Relaxed structures: Sb

Shear strain was applied to pure Sb between [0001] and [1-100]. The strain is the decrease of the right angle between them, in hundredths of a radian. Only the atoms relaxed in the strained cells.

Sb (R-3m), +2.25% shear strain between [0001] and [1-100], relaxed in PBEsol (VASP):
{"group": "C2/m", "cell": {"a": 7.49, "b": 4.324, "c": 4.401, "beta": 123.26}, "sites": [["Sb", "4i", 0.2332, 0.5, 0.209]]}

Sb (R-3m), +4.5% shear strain between [0001] and [1-100], relaxed in PBEsol (VASP):
{"group": "C2/m", "cell": {"a": 7.492, "b": 4.324, "c": 4.355, "beta": 122.37}, "sites": [["Sb", "4i", 0.2305, 0.5, 0.2092]]}

Sb (R-3m), +6.75% shear strain between [0001] and [1-100], relaxed in PBEsol (VASP):
{"group": "C2/m", "cell": {"a": 7.494, "b": 4.324, "c": 4.309, "beta": 121.48}, "sites": [["Sb", "4i", 0.2276, 0.5, 0.2093]]}
